Relaxed structures from a DFT study of interstitial Al in HfSiO4 (I41/amd)

They can include metastable forms and reference structures, such as a clean host or a free molecule. Learned potentials proposed many of the starting structures, and made any amorphous part.

A periodic cell (AlHf16O64Si16, charge -1), relaxed in r2SCAN:
97
Lattice="6.5812 -6.5812 5.9708 6.5812 6.5812 5.9708 -6.5812 -6.5812 5.9708" pbc="T T T"
O 1.238 -1.678 2.687
O -1.186 -1.633 2.674
Si 0.019 -1.68 3.764
Hf 3.154 1.604 3.778
O 3.325 -2.881 4.171
O 3.304 -0.451 4.172
O -0.014 -2.898 4.832
O 0.033 -0.459 4.848
Hf 0.005 -5.021 5.16
Si 3.319 -1.669 5.244
O -2.071 -5.315 5.412
O -4.418 -4.9 5.635
O 2.096 -4.921 5.647
O 4.55 1.621 5.63
O 4.551 -4.959 5.674
O 2.099 1.651 5.675
O 2.092 -1.659 6.312
O 4.535 -1.664 6.316
Si -3.151 -4.961 6.724
Si 3.312 -4.951 6.726
Hf 6.626 -1.648 6.729
Hf 0.03 -1.548 6.742
Si 3.349 1.637 6.724
Hf 6.621 4.957 6.746
O 0.085 -6.253 6.984
O 6.631 0.429 7.116
O 6.635 2.87 7.119
O 6.625 -6.151 7.167
O -0.032 -3.71 7.154
O 6.591 -3.73 7.167
O -3.324 -6.224 7.801
O 3.263 -6.168 7.803
Si -1.733 -3.657 7.767
O 3.283 -3.739 7.81
O 3.324 0.408 7.787
O 3.353 2.857 7.794
O -3.835 -3.84 8.01
Hf -3.261 -8.231 8.225
Hf 3.315 -8.242 8.231
Al 0.193 -5.119 8.222
Si 6.576 -4.949 8.245
Hf 3.306 -1.677 8.215
Si 6.645 1.645 8.19
O -1.191 -8.222 8.624
O 1.244 -8.229 8.648
O 1.238 -1.694 8.623
O 5.369 -1.681 8.622
O 7.797 -1.66 8.592
O -1.123 -1.16 8.72
O -1.318 -4.76 9.126
O 5.415 1.644 9.226
O 5.339 -4.944 9.291
O 7.844 1.644 9.282
O 7.701 -5.077 9.413
O 1.285 -4.953 9.481
Si 0.017 -8.213 9.71
Si 6.605 -1.697 9.67
Si 0.057 -1.537 9.737
Hf 3.337 1.593 9.705
Hf 9.925 1.626 9.732
Hf 3.309 -4.954 9.756
O 3.369 -9.456 10.141
O 3.29 -7.021 10.104
O 3.327 -2.905 10.14
O 3.209 -0.512 10.064
O 9.94 -2.878 10.184
O 9.849 -0.431 10.177
O -0.03 -6.962 10.747
O 6.642 -0.479 10.716
O 0.038 -9.413 10.81
O 6.607 -2.902 10.764
O -0.035 -2.81 10.763
O 0.179 -0.391 10.88
Hf 0.092 -11.492 11.242
Si 3.32 -8.218 11.198
Hf 6.579 -4.953 11.233
Hf 0.058 -4.89 11.23
Si 3.302 -1.674 11.198
Si 9.908 -1.652 11.236
O 4.532 -4.967 11.641
O 2.107 -4.932 11.707
O 4.56 -8.067 12.229
O 4.537 -1.657 12.248
O 2.105 -8.229 12.266
O 2.106 -1.709 12.299
O 8.69 -1.706 12.305
O 11.131 -1.602 12.307
Hf 6.607 -1.67 12.648
Si 3.339 -4.947 12.749
O 6.681 -6.099 13.096
O 6.589 -3.712 13.125
O 3.341 -6.14 13.832
O 3.367 -3.717 13.802
Hf 3.358 -8.259 14.244
Si 6.618 -4.913 14.215
O 5.42 -4.906 15.308
O 7.839 -4.92 15.278

A periodic cell (AlHf16O64Si16, charge -2, atomic moments summing to 0.5 μB), relaxed in r2SCAN:
97
Lattice="6.5812 -6.5812 5.9708 6.5812 6.5812 5.9708 -6.5812 -6.5812 5.9708" pbc="T T T"
O 1.234 -1.682 2.703
O -1.193 -1.633 2.681
Si 0.009 -1.687 3.777
Hf 3.166 1.614 3.76
O 3.306 -2.877 4.173
O 3.308 -0.445 4.176
O -0.035 -2.896 4.867
O 0.022 -0.466 4.853
Hf 0.021 -5.038 5.197
Si 3.301 -1.668 5.247
O -2.078 -5.302 5.421
O -4.407 -4.862 5.644
O 2.125 -4.927 5.62
O 4.548 1.63 5.635
O 4.564 -4.951 5.677
O 2.1 1.649 5.667
O 2.075 -1.668 6.32
O 4.51 -1.663 6.324
Si -3.125 -4.915 6.744
Si 3.314 -4.946 6.723
Hf 6.621 -1.623 6.702
Si 3.345 1.633 6.723
Hf -0.002 -1.617 6.777
Hf 6.62 4.993 6.754
O 0.096 -6.312 6.878
O 6.632 2.897 7.134
O 6.627 -6.136 7.169
O 0.079 -3.884 7.166
O 6.59 -3.713 7.15
O 6.628 0.452 7.165
O -3.319 -6.2 7.808
O 3.224 -6.163 7.799
Si -1.545 -3.747 7.755
O 3.3 -3.736 7.808
O 3.317 0.407 7.788
O 3.365 2.851 7.79
Hf 3.298 -8.251 8.22
Hf -3.254 -8.228 8.222
Si 6.575 -4.93 8.236
Hf 3.294 -1.68 8.213
Si 6.642 1.674 8.214
Al 0.168 -5.509 8.372
O 1.274 -8.35 8.602
O -1.222 -8.296 8.597
O 1.205 -1.704 8.634
O 5.364 -1.696 8.606
O 7.818 -1.666 8.586
O -1.314 -4.775 9.177
O 5.406 1.678 9.241
O 5.333 -4.942 9.281
O 7.846 1.679 9.296
O 7.709 -5.054 9.397
O 1.279 -4.846 9.499
Si 0.027 -8.029 9.644
Si 6.608 -1.709 9.642
Hf 3.34 1.606 9.72
Hf 9.925 1.63 9.73
Hf 3.282 -4.939 9.755
Si 0.036 -1.503 9.757
O 3.388 -9.45 10.142
O 3.246 -7.014 10.095
O 3.323 -2.892 10.137
O 3.194 -0.5 10.059
O 9.977 -2.873 10.162
O 9.837 -0.429 10.164
O 6.604 -2.918 10.742
O 6.63 -0.486 10.666
O 0.04 -9.322 10.757
O -0.063 -2.765 10.795
O -0.027 -6.951 10.906
O 0.188 -0.344 10.881
Hf 0.105 -11.407 11.22
Si 3.307 -8.209 11.191
Hf 6.577 -4.985 11.224
Si 3.291 -1.661 11.192
Si 9.914 -1.648 11.218
Hf 0.064 -4.85 11.255
O 4.526 -4.977 11.637
O 2.104 -4.924 11.72
O 4.536 -8.045 12.234
O 4.529 -1.659 12.232
O 2.11 -8.231 12.273
O 2.101 -1.695 12.301
O 8.69 -1.736 12.269
O 11.124 -1.579 12.304
Hf 6.602 -1.719 12.612
Si 3.339 -4.952 12.752
O 6.679 -6.136 13.104
O 6.579 -3.759 13.085
O 3.329 -6.148 13.832
O 3.362 -3.72 13.8
O 2.777 -10.376 13.953
Hf 3.381 -8.281 14.212
Si 6.617 -4.932 14.205
O 5.421 -7.692 14.734
O 5.422 -4.889 15.303
O 7.842 -4.909 15.266

A periodic cell (AlHf16O64Si16, atomic moments summing to 0.8 μB), relaxed in r2SCAN:
97
Lattice="6.5812 -6.5812 5.9708 6.5812 6.5812 5.9708 -6.5812 -6.5812 5.9708" pbc="T T T"
O -1.203 -1.654 2.62
O 1.218 -1.641 2.67
Si -0.009 -1.631 3.72
Hf 3.298 1.698 3.702
O 3.29 -2.826 4.211
O 3.299 -0.396 4.163
O -0.001 -2.822 4.812
O 0.015 -0.421 4.784
Hf 0.116 -4.84 5.21
Si 3.295 -1.603 5.264
O 2.135 -4.954 5.614
O -4.502 -4.905 5.583
O 4.552 -4.936 5.629
O 2.068 1.685 5.581
O 4.512 1.689 5.589
O -2.081 -5.148 5.686
O 2.073 -1.607 6.318
O 4.519 -1.607 6.318
Si 3.284 1.676 6.641
Si -3.366 -4.913 6.726
Si 3.337 -4.921 6.694
Hf 6.588 -1.651 6.681
Hf 0.013 -1.639 6.711
Hf 6.612 4.927 6.703
O 0.02 -6.16 7.08
O 6.609 -6.161 7.109
O 0.01 -3.708 7.121
O 6.619 -3.722 7.098
O 6.515 0.404 7.14
O 6.622 2.845 7.11
O -3.274 -3.676 7.745
O 3.268 0.467 7.707
O 3.266 2.898 7.725
O -3.329 -6.147 7.783
O 3.328 -6.149 7.764
O 3.305 -3.712 7.759
Hf 3.326 -8.206 8.171
Si 0.004 -4.952 8.17
Si 6.6 -4.938 8.175
Hf 3.291 -1.62 8.232
Si 6.566 1.635 8.198
Hf -3.319 -8.199 8.331
O 1.241 -8.268 8.625
O -1.207 -8.222 8.6
O 5.388 -1.752 8.592
O -1.198 -1.645 8.616
O 1.23 -1.622 8.607
O 7.836 -1.626 8.603
O -1.216 -4.954 9.244
O 1.224 -4.968 9.238
O 5.377 -4.93 9.24
O 7.816 -4.93 9.247
O 7.783 1.623 9.283
O 5.341 1.698 9.275
Hf 3.211 1.714 9.545
Hf 3.296 -5.006 9.649
Si 6.614 -1.747 9.636
Si 0 -8.247 9.687
Si 0.029 -1.656 9.691
Hf 9.888 1.656 9.678
O 3.306 -7.06 10.027
O 3.247 -2.863 9.988
O 3.421 -0.3 9.962
O 3.345 -9.461 10.115
O 9.891 -2.839 10.075
O 9.904 -0.417 10.065
O 6.366 -0.471 10.688
O -0.006 -9.462 10.757
O -0.032 -7.035 10.759
O 0.061 -2.884 10.759
O 6.644 -2.887 10.773
O 0.025 -0.448 10.776
Si 9.912 -1.627 11.149
Hf 0.002 -11.537 11.173
Si 3.304 -8.216 11.166
Hf 0.026 -4.973 11.162
Hf 6.556 -4.975 11.163
Al 4.635 -0.281 11.15
O 4.537 -5.132 11.542
O 2.016 -5.201 11.559
Si 3.172 -2.675 11.598
O 2.077 -8.21 12.226
O 4.515 -8.193 12.249
O 4.501 -1.682 12.191
O 8.693 -1.595 12.225
O 11.118 -1.643 12.238
O 2.087 -1.671 12.326
Si 3.275 -4.73 12.588
Hf 6.682 -1.733 12.74
O 6.6 -6.18 13.08
O 6.506 -3.77 13.08
O 3.291 -6.044 13.712
O 3.346 -3.706 13.965
Hf 3.324 -8.103 14.115
Si 6.54 -4.978 14.154
O 7.775 -4.924 15.206
O 5.376 -4.995 15.273

A periodic cell (AlHf16O64Si16, charge +2, atomic moments summing to 0.6 μB), relaxed in r2SCAN:
97
Lattice="6.5812 -6.5812 5.9708 6.5812 6.5812 5.9708 -6.5812 -6.5812 5.9708" pbc="T T T"
O -1.21 -1.639 2.63
O 1.214 -1.638 2.674
Si -0.013 -1.616 3.721
Hf 3.298 1.679 3.707
O 3.291 -2.845 4.171
O 3.297 -0.412 4.159
O -0.012 -2.831 4.806
O 0.001 -0.418 4.798
Hf 0.144 -4.793 5.195
Si 3.295 -1.628 5.251
O 2.112 -4.951 5.61
O -4.483 -4.9 5.575
O 4.534 -4.934 5.611
O 2.068 1.684 5.581
O 4.51 1.683 5.583
O -2.043 -5.164 5.681
O 2.066 -1.638 6.301
O 4.515 -1.625 6.313
Si 3.287 1.673 6.642
Si -3.35 -4.934 6.717
Si 3.333 -4.925 6.691
Hf 0.009 -1.626 6.729
Hf 6.589 -1.649 6.683
Hf 6.581 4.931 6.702
O 0.004 -6.195 7.061
O 6.605 -6.158 7.106
O 0.02 -3.746 7.092
O 6.613 -3.72 7.102
O 6.547 0.417 7.131
O 6.584 2.857 7.121
O -3.259 -3.708 7.748
O 3.271 0.462 7.707
O 3.266 2.894 7.728
O -3.326 -6.172 7.768
O 3.316 -6.158 7.753
O 3.297 -3.72 7.76
Hf 3.334 -8.212 8.19
Si 0.002 -4.98 8.166
Si 6.597 -4.936 8.177
Hf 3.286 -1.617 8.212
Si 6.566 1.642 8.199
Hf -3.329 -8.19 8.337
O 1.236 -8.269 8.618
O -1.202 -8.226 8.586
O -1.196 -1.652 8.613
O 5.377 -1.725 8.616
O 1.227 -1.629 8.603
O 7.832 -1.612 8.615
O -1.218 -4.965 9.237
O 1.22 -4.991 9.238
O 5.378 -4.932 9.254
O 7.813 -4.93 9.253
O 7.795 1.649 9.284
O 5.361 1.67 9.307
Hf 3.196 1.718 9.537
Hf 3.294 -5.004 9.62
Si 6.614 -1.721 9.647
Si -0.003 -8.24 9.693
Si 0.027 -1.652 9.695
Hf 9.904 1.643 9.676
O 3.249 -2.894 10.003
O 3.381 -0.317 9.967
O 3.347 -9.455 10.106
O 3.3 -7.037 10.068
O 9.885 -2.846 10.075
O 9.892 -0.417 10.087
O 6.374 -0.429 10.711
O -0.01 -9.457 10.76
O -0.004 -7.022 10.761
O 0.046 -2.88 10.762
O 6.651 -2.854 10.794
O 0.018 -0.441 10.777
Al 4.634 -0.275 11.101
Hf 0.006 -11.53 11.18
Si 3.304 -8.228 11.177
Hf -0.003 -4.955 11.167
Hf 6.589 -4.964 11.15
Si 9.904 -1.637 11.155
O 2.056 -5.005 11.58
O 4.528 -4.994 11.568
Si 3.195 -2.586 11.572
O 2.083 -8.222 12.245
O 4.528 -1.672 12.166
O 8.673 -1.606 12.232
O 4.521 -8.217 12.256
O 2.079 -1.705 12.33
O 11.1 -1.654 12.25
Si 3.299 -4.887 12.653
Hf 6.713 -1.743 12.758
O 6.586 -6.161 13.071
O 6.546 -3.744 13.086
O 3.298 -6.115 13.741
O 3.331 -3.704 13.826
Hf 3.322 -8.186 14.139
Si 6.546 -4.967 14.154
O 5.361 -4.967 15.25
O 7.768 -4.928 15.215

A periodic cell (AlHf42O168Si42, charge +3), relaxed in r2SCAN:
253
Lattice="-13.1625 0 5.9708 -6.5812 -13.1625 0 3.2906 3.2906 14.927" pbc="T T T"
O -4.505 -8.253 0.344
Si -3.288 -4.923 0.743
O -6.732 -10.278 1.117
O -6.706 -12.756 1.176
O -9.847 -12.737 1.824
O -3.287 -6.139 1.824
O -3.294 -3.707 1.825
Si -6.722 -11.426 2.221
Si -6.586 -4.921 2.249
Hf -3.346 -1.648 2.259
O -5.366 -8.253 2.64
O -1.19 -1.68 2.616
O -7.799 -8.225 2.662
O -5.388 -1.635 2.666
O -11.941 -11.53 3.314
O -7.801 -4.923 3.333
O -5.366 -4.932 3.325
O -7.782 -11.465 3.396
Hf -9.897 -11.507 3.737
Si -6.575 -8.239 3.732
Hf -9.875 -4.932 3.746
Hf -3.291 -4.927 3.736
Si -6.609 -1.649 3.736
O -9.879 -9.45 4.145
O -9.877 -7.009 4.149
O -3.297 -7.005 4.136
O -3.288 -2.85 4.134
O -3.268 -0.423 4.138
O -9.964 -2.827 4.212
O -13.158 -9.466 4.805
O -6.535 -9.487 4.784
O -13.165 -7.039 4.804
O -6.578 -7.029 4.817
O -6.583 -2.859 4.822
O -6.605 -0.431 4.817
O -0.014 -0.376 4.794
Hf -13.142 -11.522 5.213
Si -9.872 -8.231 5.223
Hf -13.164 -5 5.194
Hf -6.577 -4.944 5.225
Si -9.885 -1.581 5.244
Si -3.262 -1.641 5.221
Hf -6.647 -11.509 5.33
O -15.255 -11.47 5.556
O -11.099 -11.534 5.637
O -11.099 -4.956 5.645
O -8.659 -4.937 5.643
O -4.501 -4.933 5.636
O -2.069 -4.923 5.626
O -8.681 -11.52 5.663
O -17.78 -11.725 6.043
O -15.237 -8.231 6.293
O -11.088 -8.238 6.304
O -8.649 -8.247 6.296
O -4.516 -8.213 6.307
O -8.681 -1.682 6.339
O -2.039 -1.65 6.288
O -4.484 -1.637 6.291
O -11.137 -1.363 6.347
Hf -13.377 -1.798 6.625
Si -9.898 -11.531 6.737
Si -16.315 -11.428 6.731
Hf -13.162 -8.247 6.717
Hf -6.578 -8.21 6.728
Si -9.876 -4.974 6.713
Si -3.282 -4.934 6.714
Hf -6.525 -1.659 6.698
O -13.179 -10.323 7.126
O -6.597 -10.305 7.141
O -13.167 -6.169 7.116
O -6.583 -6.148 7.129
O -13.131 -3.737 7.137
O -6.571 -3.717 7.131
O -6.61 0.416 7.13
O -0.005 0.435 7.143
Al -11.518 0.146 7.462
O -16.304 -10.28 7.836
O -9.892 -10.313 7.803
O -9.864 -6.172 7.803
O -3.286 -6.151 7.795
O -9.902 -3.737 7.787
O -3.28 -3.717 7.792
O -9.749 0.406 7.779
O -3.296 0.414 7.803
Si -13.148 -11.532 8.214
Hf -9.871 -8.253 8.208
Hf -16.445 -8.185 8.21
Hf -3.291 -8.221 8.207
Si -13.156 -4.974 8.212
Si -6.575 -4.934 8.214
Hf -3.248 -1.654 8.216
Si -0.01 1.646 8.235
Hf -9.656 -1.798 8.302
O -14.379 -8.221 8.62
O -11.948 -8.239 8.616
O -7.796 -8.228 8.619
O -5.363 -8.22 8.627
O -7.705 -1.677 8.643
O -5.311 -1.643 8.615
O -1.189 -1.65 8.615
O -11.897 -1.363 8.578
O -18.419 -11.724 8.881
O -14.362 -11.538 9.308
O -11.939 -11.527 9.291
O -11.933 -4.957 9.278
O -14.373 -4.935 9.281
O -7.802 -4.921 9.283
O -5.361 -4.942 9.293
O -1.226 1.642 9.301
O 1.208 1.651 9.297
Si -13.162 -8.229 9.699
Si -6.582 -8.226 9.703
Hf -9.865 -4.999 9.726
Hf -3.283 -4.936 9.698
Si -13.148 -1.581 9.681
Si -6.483 -1.649 9.731
Si 0.022 -1.643 9.7
Hf -3.292 1.632 9.714
Hf -16.368 -11.475 9.757
O -9.873 -9.459 10.113
O -16.475 -9.437 10.124
O -9.872 -7.034 10.114
O -3.251 -7.01 10.129
O -9.837 -2.871 10.124
O -3.274 -2.866 10.117
O -9.804 -0.44 10.099
O -3.272 -0.437 10.123
O -13.069 -2.827 10.714
O -13.171 -9.447 10.777
O -6.584 -9.441 10.784
O -13.16 -7.006 10.773
O -6.589 -7.01 10.784
O -6.534 -2.865 10.794
O -6.543 -0.427 10.79
O 0.012 -0.431 10.781
Si -9.881 -8.25 11.194
Si -16.465 -8.21 11.2
Si -3.258 -8.227 11.203
Hf -13.156 -4.932 11.181
Hf -6.569 -4.937 11.202
Si -3.276 -1.652 11.201
Si -9.843 -1.637 11.209
Hf -6.562 1.647 11.217
Hf -0.015 1.642 11.194
O -17.688 -11.522 11.538
O -15.257 -11.502 11.611
O -8.651 -4.951 11.604
O -11.078 -4.941 11.596
O -4.498 -4.936 11.61
O -2.064 -4.925 11.601
O -4.512 1.64 11.607
O -2.084 1.643 11.614
O 2.056 1.642 11.604
O -15.244 -8.221 12.267
O -11.098 -8.234 12.266
O -8.666 -8.233 12.273
O -4.496 -8.216 12.27
O -2.064 -1.653 12.283
O -11.076 -1.627 12.258
O -8.634 -1.647 12.284
O -4.493 -1.648 12.284
Si -16.494 -11.513 12.678
Hf -13.17 -8.222 12.673
Hf -6.612 -8.224 12.668
Si -9.867 -4.937 12.686
Si -3.278 -4.921 12.68
Hf -13.136 -1.653 12.687
Hf -0.001 -1.653 12.684
Hf -6.564 -1.646 12.709
Si -3.301 1.645 12.691
O -13.173 -10.3 13.099
O -6.618 -10.298 13.098
O -6.575 -6.157 13.105
O -13.162 -6.145 13.083
O -13.153 -3.714 13.07
O -6.582 -3.72 13.103
O -6.593 0.434 13.102
O -0.042 0.423 13.095
O -16.5 -10.297 13.754
O -9.895 -10.302 13.766
O -9.874 -6.152 13.763
O -3.269 -6.149 13.754
O -9.867 -3.715 13.758
O -3.282 -3.717 13.776
O -9.906 0.432 13.751
O -3.305 0.431 13.772
Hf -3.382 -8.184 14.124
Hf -9.883 -8.227 14.168
Si -13.158 -4.928 14.163
Si -6.582 -4.935 14.182
Hf -9.856 -1.645 14.186
Hf -3.287 -1.633 14.185
Si -6.605 1.649 14.181
Si -0.097 1.642 14.157
O -14.382 -8.226 14.575
O -11.947 -8.223 14.577
O -7.811 -8.23 14.59
O -5.388 -8.243 14.574
O -11.931 -1.647 14.582
O -7.791 -1.632 14.609
O -5.361 -1.635 14.607
O -1.212 -1.647 14.594
O -14.371 -4.924 15.248
O -11.945 -4.925 15.247
O 1.126 1.617 15.243
O -7.795 -4.937 15.264
O -5.365 -4.923 15.261
O -7.82 1.646 15.263
O -5.395 1.645 15.27
O -1.27 1.653 15.271
Si -13.165 -8.225 15.639
Si -6.602 -8.229 15.668
Hf -9.871 -4.937 15.663
Hf -3.302 -4.891 15.671
Si -6.577 -1.636 15.69
Hf -9.889 1.647 15.667
Hf -3.334 1.646 15.67
O -16.426 -9.444 16.098
O -9.872 -9.45 16.078
O -9.858 -7.011 16.073
O -9.868 -2.864 16.083
O -3.291 -2.85 16.098
O -9.868 -0.424 16.088
O -3.295 -0.419 16.095
O -13.166 -9.436 16.734
O -13.158 -7.014 16.734
O -6.569 -7.02 16.755
O -13.15 -2.86 16.75
O -6.578 -2.853 16.768
O -6.584 -0.422 16.783
Si -9.851 -8.229 17.14
Hf -13.164 -4.918 17.144
Hf -6.584 -4.927 17.163
Si -9.87 -1.648 17.16
Hf -6.607 1.639 17.166
O -11.099 -4.964 17.578
O -8.657 -4.948 17.574
O -4.541 1.639 17.595
O -8.666 1.663 17.594
O -11.069 -8.229 18.214
O -11.084 -1.662 18.245
O -15.226 -8.236 18.312
O -8.66 -1.653 18.252
Hf -13.102 -8.218 18.546
Si -9.876 -4.963 18.647
Si -9.896 1.653 18.646
O -13.211 -6.199 19.096
O -13.163 -3.739 19.064
O -6.567 2.914 19.085
O -9.901 0.418 19.73
O -9.938 2.849 19.756
Si -13.17 -4.95 20.147
O -11.936 -1.631 20.568

A periodic cell (AlHf42O168Si42, charge +1), relaxed in r2SCAN:
253
Lattice="-13.1625 0 5.9708 -6.5812 -13.1625 0 3.2906 3.2906 14.927" pbc="T T T"
O -4.521 -8.206 0.338
Si -3.322 -4.931 0.782
O -6.588 -12.728 1.147
O -6.593 -10.297 1.15
O -9.872 -12.755 1.821
O -3.311 -6.144 1.857
O -3.312 -3.711 1.852
Si -6.592 -11.512 2.229
Si -6.567 -4.93 2.246
Hf -3.276 -1.646 2.258
O -7.804 -8.219 2.658
O -5.371 -8.219 2.656
O -5.347 -1.643 2.652
O -1.204 -1.637 2.66
O -11.947 -11.507 3.304
O -7.803 -11.522 3.314
O -7.807 -4.906 3.311
O -5.372 -4.928 3.343
Hf -9.879 -11.533 3.73
Si -6.588 -8.214 3.735
Si -6.542 -1.625 3.749
Hf -9.778 -5.048 3.843
Hf -3.287 -4.929 3.757
O -9.86 -2.902 4.114
O -9.838 -9.477 4.153
O -9.914 -7.055 4.178
O -3.294 -6.997 4.157
O -3.283 -2.858 4.161
O -3.285 -0.433 4.151
O -6.586 -9.429 4.813
O -13.168 -9.347 4.788
O -6.595 -6.989 4.81
O -6.57 -2.852 4.813
O -6.575 -0.402 4.807
O 0.005 -0.416 4.812
O -13.113 -7.008 5.046
Hf -6.6 -11.507 5.206
Hf -13.163 -11.42 5.192
Si -9.872 -1.68 5.21
Si -3.285 -1.642 5.24
Si -9.876 -8.284 5.251
Hf -6.545 -4.922 5.253
Hf -13.213 -4.93 5.388
O -17.672 -11.529 5.633
O -15.243 -11.503 5.623
O -11.097 -11.508 5.632
O -8.667 -11.529 5.638
O -11.081 -4.933 5.649
O -8.649 -4.976 5.664
O -4.499 -4.922 5.653
O -2.071 -4.926 5.659
O -11.068 -8.277 6.348
O -15.257 -8.23 6.338
O -8.648 -8.228 6.31
O -4.514 -8.203 6.303
O -11.095 -1.67 6.281
O -8.659 -1.665 6.288
O -4.506 -1.642 6.31
O -2.072 -1.637 6.321
Si -16.454 -11.518 6.711
Si -9.885 -11.521 6.716
Hf -13.163 -8.236 6.738
Hf -6.587 -8.221 6.718
Si -9.877 -4.944 6.75
Si -3.283 -4.916 6.735
Hf -13.155 -1.623 6.74
Hf -6.577 -1.616 6.714
O -13.168 -10.306 7.116
O -6.614 -10.291 7.12
O -6.564 -6.143 7.136
O -6.578 -3.712 7.13
O -6.588 0.433 7.124
O -0.028 0.439 7.118
O -13.175 -6.125 7.23
O -13.161 -3.699 7.181
O -16.466 -10.304 7.792
O -9.872 -10.311 7.804
O -9.885 -6.157 7.82
O -3.292 -6.136 7.806
O -9.868 -3.718 7.806
O -3.29 -3.705 7.813
O -9.87 0.422 7.781
O -3.308 0.427 7.8
Si -13.171 -11.518 8.2
Si -6.644 -11.509 8.189
Hf -16.456 -8.223 8.216
Hf -9.877 -8.237 8.224
Hf -3.296 -8.183 8.198
Si -6.574 -4.925 8.216
Hf -9.862 -1.643 8.215
Hf -3.287 -1.638 8.224
Si -13.162 -4.905 8.282
O -14.391 -8.229 8.649
O -11.944 -8.231 8.65
O -7.796 -8.222 8.624
O -5.36 -8.234 8.628
O -11.941 -1.633 8.621
O -7.797 -1.635 8.617
O -5.364 -1.634 8.625
O -1.212 -1.645 8.647
O -18.535 -11.514 9.268
O -14.386 -11.51 9.28
O -11.961 -11.509 9.291
O -14.384 -4.897 9.339
O -11.938 -4.9 9.335
O -7.793 -4.932 9.289
O -5.359 -4.926 9.296
O -1.249 1.641 9.295
O 1.161 1.666 9.261
Hf -16.464 -11.507 9.676
Si -13.168 -8.22 9.716
Si -6.582 -8.227 9.702
Hf -9.862 -4.934 9.725
Hf -3.283 -4.919 9.719
Si -13.151 -1.636 9.714
Si -6.582 -1.636 9.699
Si 0.017 -1.637 9.716
Hf -3.315 1.643 9.701
O -16.464 -9.432 10.112
O -9.874 -9.45 10.122
O -9.868 -7.011 10.129
O -3.29 -7.003 10.113
O -9.864 -2.853 10.119
O -3.296 -2.853 10.127
O -9.874 -0.417 10.112
O -3.296 -0.423 10.127
O -13.167 -9.437 10.799
O -6.586 -9.446 10.781
O -13.163 -7.001 10.794
O -6.578 -7.011 10.781
O -6.584 -2.852 10.781
O -13.156 -2.849 10.795
O -6.586 -0.423 10.786
O 0.007 -0.423 10.799
Hf -13.174 -11.509 11.192
Si -16.46 -8.218 11.194
Si -9.874 -8.231 11.199
Si -3.285 -8.217 11.191
Hf -13.157 -4.923 11.227
Hf -6.571 -4.935 11.188
Si -9.874 -1.633 11.197
Si -3.292 -1.639 11.206
Hf -0.028 1.645 11.198
O -17.692 -11.48 11.561
O -15.243 -11.484 11.578
O -11.08 -4.943 11.617
O -8.643 -4.936 11.604
O -4.502 -4.932 11.611
O -2.072 -4.922 11.615
O -4.522 1.639 11.616
O -2.083 1.641 11.618
O 2.078 1.678 11.574
O -15.245 -8.217 12.277
O -11.089 -8.236 12.281
O -8.655 -8.24 12.276
O -4.503 -8.226 12.266
O -2.07 -1.65 12.281
O -11.092 -1.64 12.272
O -8.657 -1.628 12.276
O -4.508 -1.637 12.29
Si -16.476 -11.485 12.623
Hf -13.166 -8.225 12.686
Hf -6.58 -8.229 12.682
Si -9.859 -4.932 12.684
Si -3.286 -4.928 12.692
Hf -13.161 -1.633 12.693
Hf -6.592 -1.646 12.67
Hf 0.011 -1.645 12.703
Si -3.303 1.635 12.689
O -13.171 -10.304 13.116
O -6.573 -10.31 13.096
O -13.172 -6.151 13.106
O -6.575 -6.157 13.091
O -13.162 -3.711 13.108
O -6.556 -3.717 13.093
O -6.614 0.422 13.129
O 0.021 0.427 13.108
O -16.488 -10.268 13.716
O -9.912 0.466 13.689
O -9.877 -10.317 13.775
O -9.856 -6.162 13.754
O -3.288 -6.149 13.766
O -9.866 -3.72 13.753
O -3.296 -3.715 13.776
O -3.291 0.423 13.774
Hf -9.87 -8.246 14.171
Hf -3.292 -8.208 14.172
Si -13.167 -4.931 14.182
Si -6.569 -4.94 14.167
Hf -3.28 -1.651 14.182
Hf -9.892 -1.631 14.196
Si -6.604 1.647 14.196
Si 0.016 1.644 14.185
O -7.792 -8.252 14.585
O -14.389 -8.223 14.587
O -11.952 -8.225 14.595
O -5.36 -8.247 14.579
O -7.795 -1.726 14.592
O -11.95 -1.606 14.586
O -5.346 -1.621 14.63
O -1.223 -1.644 14.605
O -11.941 -4.951 15.24
O -7.789 -4.937 15.239
O -14.379 -4.925 15.263
O -5.361 -4.941 15.254
O -5.373 1.632 15.282
O -1.203 1.637 15.259
O -7.809 1.686 15.301
O 1.231 1.65 15.266
Hf -9.982 1.718 15.514
Hf -9.87 -5.015 15.637
Si -6.576 -1.737 15.648
Si -6.573 -8.257 15.661
Si -13.174 -8.199 15.66
Hf -3.294 -4.931 15.684
Hf -3.25 1.639 15.661
O -9.784 -0.301 15.941
O -9.863 -7.068 16.026
O -9.919 -2.859 15.989
O -9.881 -9.474 16.098
O -16.422 -9.443 16.09
O -3.289 -2.855 16.099
O -3.282 -0.421 16.1
O -6.551 -7.043 16.738
O -6.823 -0.439 16.703
O -13.161 -9.419 16.75
O -13.206 -7.011 16.756
O -13.105 -2.859 16.762
O -6.545 -2.871 16.796
Al -8.566 -0.295 17.114
Si -9.875 -8.235 17.157
Hf -6.595 -5.006 17.152
Hf -13.142 -4.949 17.164
Hf -6.449 1.774 17.167
O -11.133 -5.183 17.549
O -8.605 -5.143 17.549
Si -9.984 -2.686 17.604
O -4.475 1.636 17.585
O -8.642 1.402 17.66
O -15.233 -8.233 18.244
O -11.1 -8.219 18.227
O -8.649 -1.667 18.192
O -11.079 -1.692 18.333
Si -9.872 -4.739 18.591
Hf -13.162 -8.187 18.675
Si -9.952 1.636 18.691
O -13.205 -6.153 19.096
O -13.123 -3.72 19.083
O -6.579 2.839 19.051
O -9.852 2.867 19.715
O -9.924 0.412 19.756
Si -13.165 -4.932 20.169
O -11.963 -1.63 20.628
